Relaxed structures: WMo

Biaxial strain was applied to WMo in the (10-10) plane. Positive strain is tensile. Indices refer to the conventional cell of the ordered crystal (R3). On the cubic axes of the simpler crystal in which Mo and W aren't told apart, (10-10) is of the type {211}. The atoms and the rest of the lattice relaxed, so that the only stress is the imposed one.

WMo (R3), -1.2% biaxial strain in the (10-10) plane, relaxed in r2SCAN (VASP):
8
Lattice="0 -2.8613 4.1619 -3.5272 -2.8865 -2.0984 3.5272 -2.8865 -2.0984" pbc="T T T"
Mo 1.761 -5.045 -2.107
W -0.879 -6.485 -1.585
Mo -2.641 -5.037 -0.538
W 1.753 -6.476 -0.026
Mo -0.001 -4.312 -0.018
W -0.001 -0.006 0.001
W -0.879 -6.467 1.532
Mo 0.887 -5.028 2.584

WMo (R3), -1.2% biaxial strain in the (10-10) plane, relaxed in PBEsol (VASP):
8
Lattice="0 -2.8441 4.1386 -3.5065 -2.8708 -2.0877 3.5065 -2.8708 -2.0877" pbc="T T T"
Mo 1.749 -5.017 -2.097
W -0.874 -6.447 -1.578
Mo -2.626 -5.009 -0.535
W 1.745 -6.439 -0.028
Mo -0.001 -4.287 -0.019
W -0.001 -0.008 0.001
W -0.873 -6.431 1.524
Mo 0.881 -4.998 2.568

WMo (R3), -2.4% biaxial strain in the (10-10) plane, relaxed in r2SCAN (VASP):
8
Lattice="0 -2.8084 4.2057 -3.4843 -2.8605 -2.1383 3.4844 -2.8605 -2.1384" pbc="T T T"
W -0.869 -6.415 -1.633
Mo -2.608 -4.977 -0.567
W 1.729 -6.397 -0.053
Mo -0.002 -4.258 -0.037
Mo -1.742 -2.132 -0.018
W -0.002 -0.008 0.001
W -0.869 -6.38 1.526
Mo 0.877 -4.956 2.598

WMo (R3), -2.4% biaxial strain in the (10-10) plane, relaxed in PBEsol (VASP):
8
Lattice="0 -2.7911 4.1824 -3.4639 -2.8451 -2.128 3.4639 -2.8451 -2.128" pbc="T T T"
Mo 1.729 -4.966 -2.147
W -0.863 -6.376 -1.628
Mo -2.594 -4.951 -0.563
W 1.723 -6.36 -0.056
Mo -0.002 -4.233 -0.038
W -0.002 -0.009 0.002
W -0.862 -6.345 1.517
Mo 0.87 -4.926 2.582

WMo (R3), -3.6% biaxial strain in the (10-10) plane, relaxed in r2SCAN (VASP):
8
Lattice="-0.0002 -2.7554 4.2538 -3.4414 -2.8346 -2.1799 3.4416 -2.8346 -2.1802" pbc="T T T"
W -0.858 -6.343 -1.683
Mo -2.575 -4.918 -0.594
W 1.707 -6.318 -0.08
Mo -0.003 -4.205 -0.055
Mo -1.718 -2.107 -0.026
W -0.003 -0.008 0.002
W -0.858 -6.294 1.523
Mo 0.866 -4.884 2.615

WMo (R3), -3.6% biaxial strain in the (10-10) plane, relaxed in PBEsol (VASP):
8
Lattice="-0.0002 -2.7384 4.2307 -3.4212 -2.8194 -2.1696 3.4214 -2.8194 -2.1698" pbc="T T T"
W -0.852 -6.304 -1.678
Mo -2.562 -4.893 -0.59
W 1.702 -6.282 -0.082
Mo -0.003 -4.18 -0.057
Mo -1.712 -2.095 -0.027
W -0.003 -0.01 0.002
W -0.851 -6.261 1.515
Mo 0.859 -4.853 2.597

WMo (R3), -3.6% biaxial strain in the (10-10) plane, other dimensions held, relaxed in r2SCAN (VASP):
8
Lattice="0 -2.8083 4.1223 -3.4415 -2.8083 -2.0612 3.4415 -2.8083 -2.0612" pbc="T T T"
Mo 1.718 -4.915 -2.061
W -0.857 -6.321 -1.541
Mo -2.577 -4.914 -0.51
W 1.712 -6.318 0
Mo -0.002 -4.204 -0.001
W -0.002 -0.009 0.001
W -0.856 -6.316 1.541
Mo 0.864 -4.915 2.572

WMo (R3), -3.6% biaxial strain in the (10-10) plane, other dimensions held, relaxed in PBEsol (VASP):
8
Lattice="0 -2.7924 4.0982 -3.4213 -2.7924 -2.0491 3.4213 -2.7924 -2.0491" pbc="T T T"
Mo 1.706 -4.887 -2.049
W -0.852 -6.284 -1.533
Mo -2.563 -4.887 -0.506
W 1.704 -6.282 -0.001
Mo -0.002 -4.179 -0.001
W -0.002 -0.011 0.001
W -0.85 -6.281 1.533
Mo 0.859 -4.886 2.556
